Relaxed structures: PdSb

In PdSb, every Sb atom was replaced by Ge, In or Pb. Each began in the structure of PdSb, and the atoms and the lattice relaxed within its symmetry.

PdSb (P63/mmc), relaxed in r2SCAN (VASP):
{"group": "P6_3/mmc", "cell": {"a": 4.109, "c": 5.646}, "sites": [["Pd", "2a", 0, 0, 0], ["Sb", "2d", "1/3", "2/3", 0.75]]}

PdSb (P63/mmc), relaxed in WC (GPAW):
{"group": "P6_3/mmc", "cell": {"a": 4.09, "c": 5.599}, "sites": [["Pd", "2a", 0, 0, 0], ["Sb", "2d", "1/3", "2/3", 0.75]]}

PdSb (P63/mmc), relaxed in vdW-DF3-opt2 (Quantum ESPRESSO):
{"group": "P6_3/mmc", "cell": {"a": 4.116, "c": 5.671}, "sites": [["Pd", "2a", 0, 0, 0], ["Sb", "2d", "1/3", "2/3", 0.75]]}

PdSb (P63/mmc), relaxed in LAK (VASP):
{"group": "P6_3/mmc", "cell": {"a": 4.2, "c": 5.828}, "sites": [["Pd", "2a", 0, 0, 0], ["Sb", "2d", "1/3", "2/3", 0.75]]}

PdSb (P63/mmc), relaxed in AM05 (SIESTA):
{"group": "P6_3/mmc", "cell": {"a": 4.12, "c": 5.57}, "sites": [["Pd", "2a", 0, 0, 0], ["Sb", "2d", "1/3", "2/3", 0.75]]}

PdGe (Cmcm), unstable to distortion according to a learned potential, relaxed in r2SCAN (VASP):
{"group": "Cmcm", "cell": {"a": 3.747, "b": 6.488, "c": 5.558}, "sites": [["Ge", "4c", 0, 0.3334, 0.25], ["Pd", "4a", 0, 0, 0]]}

PdGe (started in Cmcm), unstable to distortion according to a learned potential, relaxed in PBEsol (VASP):
{"group": "P6_3/mmc", "cell": {"a": 3.765, "c": 5.407}, "sites": [["Ge", "2d", "1/3", "2/3", 0.75], ["Pd", "2a", 0, 0, 0]]}

PdGe (started in Cmcm), unstable to distortion according to a learned potential, relaxed in vdW-DF3-opt2 (Quantum ESPRESSO):
{"group": "P6_3/mmc", "cell": {"a": 3.671, "c": 5.796}, "sites": [["Ge", "2d", "1/3", "2/3", 0.75], ["Pd", "2a", 0, 0, 0]]}

PdGe (started in Cmcm), unstable to distortion according to a learned potential, relaxed in LAK (VASP):
{"group": "P6_3/mmc", "cell": {"a": 3.742, "c": 5.931}, "sites": [["Ge", "2d", "1/3", "2/3", 0.75], ["Pd", "2a", 0, 0, 0]]}

PdIn (Cmcm), relaxed in r2SCAN (VASP):
{"group": "Cmcm", "cell": {"a": 4.102, "b": 7.05, "c": 5.624}, "sites": [["In", "4c", 0, 0.3346, 0.25], ["Pd", "4a", 0, 0, 0]]}

PdIn (Cmcm), relaxed in PBEsol (VASP):
{"group": "Cmcm", "cell": {"a": 4.087, "b": 6.983, "c": 5.563}, "sites": [["In", "4c", 0, 0.3356, 0.25], ["Pd", "4a", 0, 0, 0]]}

PdIn (Cmcm), relaxed in vdW-DF3-opt2 (Quantum ESPRESSO):
{"group": "Cmcm", "cell": {"a": 4.104, "b": 7.038, "c": 5.62}, "sites": [["In", "4c", 0, 0.335, 0.25], ["Pd", "4a", 0, 0, 0]]}

PdPb (Cmcm), relaxed in r2SCAN (VASP):
{"group": "Cmcm", "cell": {"a": 4.281, "b": 7.411, "c": 5.573}, "sites": [["Pb", "4c", 0, 0.3334, 0.25], ["Pd", "4a", 0, 0, 0]]}

PdPb (started in Cmcm), relaxed in PBEsol (VASP):
{"group": "P6_3/mmc", "cell": {"a": 4.247, "c": 5.505}, "sites": [["Pb", "2d", "1/3", "2/3", 0.75], ["Pd", "2a", 0, 0, 0]]}

PdPb (started in Cmcm), relaxed in WC (GPAW):
{"group": "P6_3/mmc", "cell": {"a": 4.244, "c": 5.53}, "sites": [["Pb", "2d", "1/3", "2/3", 0.75], ["Pd", "2a", 0, 0, 0]]}

PdPb (started in Cmcm), relaxed in vdW-DF3-opt2 (Quantum ESPRESSO):
{"group": "P6_3/mmc", "cell": {"a": 4.28, "c": 5.569}, "sites": [["Pb", "2d", "1/3", "2/3", 0.75], ["Pd", "2a", 0, 0, 0]]}

PdPb (Cmcm), relaxed in LAK (VASP):
{"group": "Cmcm", "cell": {"a": 4.42, "b": 7.654, "c": 5.747}, "sites": [["Pb", "4c", 0, 0.3334, 0.25], ["Pd", "4a", 0, 0, 0]]}

PdPb (started in Cmcm), relaxed in AM05 (SIESTA):
{"group": "P6_3/mmc", "cell": {"a": 4.301, "c": 5.486}, "sites": [["Pb", "2d", "1/3", "2/3", 0.75], ["Pd", "2a", 0, 0, 0]]}

PdGe (Cmcm), held on the lattice of PdSb, relaxed in r2SCAN (VASP):
{"group": "Cmcm", "cell": {"a": 4.109, "b": 7.115, "c": 5.646}, "sites": [["Ge", "4c", 0, 0.3334, 0.25], ["Pd", "4a", 0, 0, 0]]}

PdGe (Cmcm), held on the lattice of PdSb, relaxed in PBEsol (VASP):
{"group": "Cmcm", "cell": {"a": 4.091, "b": 7.074, "c": 5.572}, "sites": [["Ge", "4c", 0, 0.3336, 0.25], ["Pd", "4a", 0, 0, 0]]}

PdGe (started in Cmcm), held on the lattice of PdSb, relaxed in vdW-DF3-opt2 (Quantum ESPRESSO):
{"group": "P6_3/mmc", "cell": {"a": 4.117, "c": 5.671}, "sites": [["Ge", "2d", "1/3", "2/3", 0.75], ["Pd", "2a", 0, 0, 0]]}

PdGe (started in Cmcm), held on the lattice of PdSb, relaxed in LAK (VASP):
{"group": "P6_3/mmc", "cell": {"a": 4.2, "c": 5.828}, "sites": [["Ge", "2d", "1/3", "2/3", 0.75], ["Pd", "2a", 0, 0, 0]]}
